Crystal record: Y2WMo (P4mm)

This crystal was built from Sc2WMo (P4mm) by replacing Sc by Y.

We optimised the atoms and lattice with plane-wave r2SCAN in our DFT code, keeping the symmetry. For comparison we relaxed it with PBEsol (our DFT code).

Computing times, on virtual CPUs of a shared AMD EPYC server
Method | k-points | One run
r2SCAN (our DFT code) | 12×12×5 | 61 s on 1 CPU
PBEsol (our DFT code) | 12×12×5 | 39 s on 1 CPU
r2SCAN-L (VASP) | 12×12×5 | not given
r2SCAN+SOC (our DFT code) | 12×12×5 | 1.9 min on 1 CPU
HSE06 (our DFT code) | 10×10×4 | 48 s on 4 CPUs
PBEsol+DMFT (w2dynamics) | 14×14×6 | not given
One run is the wall time to compute the 4-atom cell from scratch, at fixed geometry with those k-points, plus any analysis of its bands, orbitals and charges, which differs between methods. DMFT's k-points and times are for primitive cells, which can have fewer atoms, and one run covers its bands and all the iterations of its loop.

The plasma energy is the unscreened one, from the bands' slopes on the Fermi surface, which was sampled on a fine grid of its own, and not on the k-mesh. It is not the plasmon's energy, which is shifted by transitions between bands. Among metals that have been measured, Drude fits to optical data mostly come within 10% of such values for simple and noble metals. They are up to about 40% lower for transition metals and their compounds, and lower still for strongly correlated ones. The mean over directions is a root mean square. Spin-orbit coupling can matter with W: in tests on metals with 5d elements, it lowered the plasma energy by 5% typically and 17% at most. The resistivity is only the part that phonons cause in a perfect, ordered crystal, by the Boltzmann equation with harmonic phonons and no thermal expansion. In tests, half of 74 compounds measured 1.1 to 2 times r2SCAN's value, or 1.2 to 2.1 times PBEsol's, in part from their defects. A quarter measured more, carbides often several times as much, and a few about a third less than was computed. Spin-orbit coupling is left out, and can matter with W: in tests with Ta, W, Re, Ir and Pt, leaving it out put the resistivity 4 to 36% low. The mean over directions is the inverse of the mean conductivity, and is near a polycrystal's value.

data_Y2WMo
_symmetry_space_group_name_H-M 'P4mm'
_symmetry_Int_Tables_number 99
_cell_length_a 3.296
_cell_length_b 3.296
_cell_length_c 8.515
_cell_angle_alpha 90
_cell_angle_beta 90
_cell_angle_gamma 90
loop_
_atom_site_label
_atom_site_fract_x
_atom_site_fract_y
_atom_site_fract_z
Y1 0 0 0.9861
Y2 0.5 0.5 0.3586
Mo1 0.5 0.5 0.7514
W1 0 0 0.5991

Property | Method and value
Formation energy (eV/atom) | r2SCAN gives 0.226, PBEsol gives 0.200
Volume per atom (Å³) | r2SCAN gives 23.13, PBEsol gives 22.21
Resistivity from phonons at 300 K (mean over directions), in μΩ cm | r2SCAN gives 33.7, PBEsol gives 29.7
Drude plasma energy (mean over directions), in eV | r2SCAN gives 4.04, PBEsol gives 4.13

It has no band gap in r2SCAN, and the states at the Fermi level are mainly Y d and Mo d. It has none in HSE06 either. Dynamical mean-field theory (PBEsol+DMFT in w2dynamics; U = 3.2 eV and J = 0.53 eV on Mo d) describes the paramagnet at 600 K. Such results depend on U and J. The paramagnet is a Fermi liquid. It has a mass enhancement of 1.0 and no large unscreened d moment.

At 0 K, r2SCAN finds no imaginary vibration in a supercell of 128 atoms. In r2SCAN it is unstable against its elements.